Relaxed structures: KYS2

A uniaxial stress strained KYS2 along [11-20]. Positive strain is tensile. The atoms and the rest of the lattice relaxed, so that the only stress is the imposed one.

KYS2 (R-3m), +0.5% uniaxial strain along [11-20], relaxed in r2SCAN (VASP):
{"group": "C2/m", "cell": {"a": 6.992, "b": 4.062, "c": 7.675, "beta": 107.79}, "sites": [["K", "2a", 0, 0, 0], ["S", "4i", 0.2342, 0, 0.7026], ["Y", "2d", 0, 0.5, 0.5]]}

KYS2 (R-3m), +0.5% uniaxial strain along [11-20], relaxed in PBEsol (VASP):
{"group": "C2/m", "cell": {"a": 6.91, "b": 4.015, "c": 7.605, "beta": 107.75}, "sites": [["K", "2a", 0, 0, 0], ["S", "4i", 0.2344, 0, 0.7031], ["Y", "2d", 0, 0.5, 0.5]]}

KYS2 (R-3m), +0.5% uniaxial strain along [11-20], relaxed in WC (SIESTA):
{"group": "C2/m", "cell": {"a": 6.916, "b": 4.018, "c": 7.623, "beta": 107.72}, "sites": [["K", "2a", 0, 0, 0], ["S", "4i", 0.2344, 0, 0.7031], ["Y", "2d", 0, 0.5, 0.5]]}

KYS2 (R-3m), +1% uniaxial strain along [11-20], relaxed in r2SCAN (VASP):
{"group": "C2/m", "cell": {"a": 6.983, "b": 4.082, "c": 7.67, "beta": 107.89}, "sites": [["K", "2a", 0, 0, 0], ["S", "4i", 0.2342, 0, 0.7025], ["Y", "2d", 0, 0.5, 0.5]]}

KYS2 (R-3m), +1% uniaxial strain along [11-20], relaxed in PBEsol (VASP):
{"group": "C2/m", "cell": {"a": 6.902, "b": 4.035, "c": 7.6, "beta": 107.86}, "sites": [["K", "2a", 0, 0, 0], ["S", "4i", 0.2343, 0, 0.7029], ["Y", "2d", 0, 0.5, 0.5]]}

KYS2 (R-3m), +1% uniaxial strain along [11-20], relaxed in WC (SIESTA):
{"group": "C2/m", "cell": {"a": 6.908, "b": 4.038, "c": 7.618, "beta": 107.83}, "sites": [["K", "2a", 0, 0, 0], ["S", "4i", 0.2343, 0, 0.7029], ["Y", "2d", 0, 0.5, 0.5]]}

KYS2 (R-3m), +1.5% uniaxial strain along [11-20], relaxed in r2SCAN (VASP):
{"group": "C2/m", "cell": {"a": 6.974, "b": 4.102, "c": 7.665, "beta": 107.99}, "sites": [["K", "2a", 0, 0, 0], ["S", "4i", 0.2342, 0, 0.7023], ["Y", "2d", 0, 0.5, 0.5]]}

KYS2 (R-3m), +1.5% uniaxial strain along [11-20], relaxed in PBEsol (VASP):
{"group": "C2/m", "cell": {"a": 6.893, "b": 4.054, "c": 7.595, "beta": 107.96}, "sites": [["K", "2a", 0, 0, 0], ["S", "4i", 0.2343, 0, 0.7028], ["Y", "2d", 0, 0.5, 0.5]]}

KYS2 (R-3m), +1.5% uniaxial strain along [11-20], relaxed in WC (SIESTA):
{"group": "C2/m", "cell": {"a": 6.899, "b": 4.058, "c": 7.613, "beta": 107.94}, "sites": [["K", "2a", 0, 0, 0], ["S", "4i", 0.2342, 0, 0.7027], ["Y", "2d", 0, 0.5, 0.5]]}

KYS2 (R-3m), +1.5% uniaxial strain along [11-20], other dimensions held, relaxed in r2SCAN (VASP):
{"group": "C2/m", "cell": {"a": 7.0, "b": 4.102, "c": 7.68, "beta": 107.69}, "sites": [["K", "2a", 0, 0, 0], ["S", "4i", 0.2333, 0, 0.7017], ["Y", "2d", 0, 0.5, 0.5]]}

KYS2 (R-3m), +1.5% uniaxial strain along [11-20], other dimensions held, relaxed in PBEsol (VASP):
{"group": "C2/m", "cell": {"a": 6.919, "b": 4.054, "c": 7.61, "beta": 107.64}, "sites": [["K", "2a", 0, 0, 0], ["S", "4i", 0.2333, 0, 0.7021], ["Y", "2d", 0, 0.5, 0.5]]}

KYS2 (R-3m), +1.5% uniaxial strain along [11-20], other dimensions held, relaxed in WC (SIESTA):
{"group": "C2/m", "cell": {"a": 6.925, "b": 4.058, "c": 7.628, "beta": 107.61}, "sites": [["K", "2a", 0, 0, 0], ["S", "4i", 0.2333, 0, 0.702], ["Y", "2d", 0, 0.5, 0.5]]}
